Tetragonal GdLa2O4Cl from first principles

GdLa2O4Cl was built from SmBi2O4Cl (P4/mmm) by replacing Bi by La, then replacing Sm by Gd.

How was it computed?
We optimised the atoms and lattice with plane-wave PBEsol in our DFT code, keeping the symmetry. For comparison we relaxed it with the hybrid HSE06 (our DFT code).

Computing times, on virtual CPUs of a shared AMD EPYC server
Method | k-points | One run
PBEsol (our DFT code) | 9×9×4 | 94 s on 1 CPU
r2SCAN (VASP) | 9×9×4 | not given
HSE06 (our DFT code) | 9×9×4 | 2.7 min on 16 CPUs
HSE12s (our DFT code) | 9×9×4 | 2.9 min on 16 CPUs
One run is the wall time to compute the 8-atom cell from scratch, at fixed geometry with those k-points, plus any analysis of its bands, orbitals and charges, which differs between methods.

A machine-learned potential finds that this structure, once disturbed, distorts and gains at least 13 meV per atom. PBEsol: Without U the 4f levels lie too near the Fermi level. HSE06: An open 4f shell can settle in one of several states, which need not be the lowest. Bulk GdLa2O4Cl was computed with parallel spins. At its relaxed geometry under PBEsol, the lower of two antiparallel starts ends within 15 meV per magnetic atom, so the true order is left open.

Where are the atoms?
The crystal is tetragonal (P4/mmm). Its primitive cell in JSON:
{"lattice_angstrom": [[3.9781, 0.0, 0.0], [0.0, 3.9781, 0.0], [0.0, 0.0, 9.0929]], "species": ["O", "O", "O", "O", "Cl", "Gd", "La", "La"], "fractional": [[0.0, 0.5, 0.1519], [0.0, 0.5, 0.8481], [0.5, 0.0, 0.1519], [0.5, 0.0, 0.8481], [0.0, 0.0, 0.5], [0.0, 0.0, 0.0], [0.5, 0.5, 0.2694], [0.5, 0.5, 0.7306]]}

What is known of its stability?
At 0 K, PBEsol finds almost no stiffness against one strain.

What does the calculation predict?
Band gap (eV): PBEsol gives 2.12, HSE06 gives 3.62
Formation energy (eV/atom): PBEsol gives −3.309, HSE06 gives −3.365
Spin moment per atom (μB): PBEsol gives 0.88, HSE06 gives 0.88
Volume per atom (Å³): PBEsol gives 17.99, HSE06 gives 18.75

In PBEsol the valence edge is mainly O p; the conduction edge is mainly La s and La d.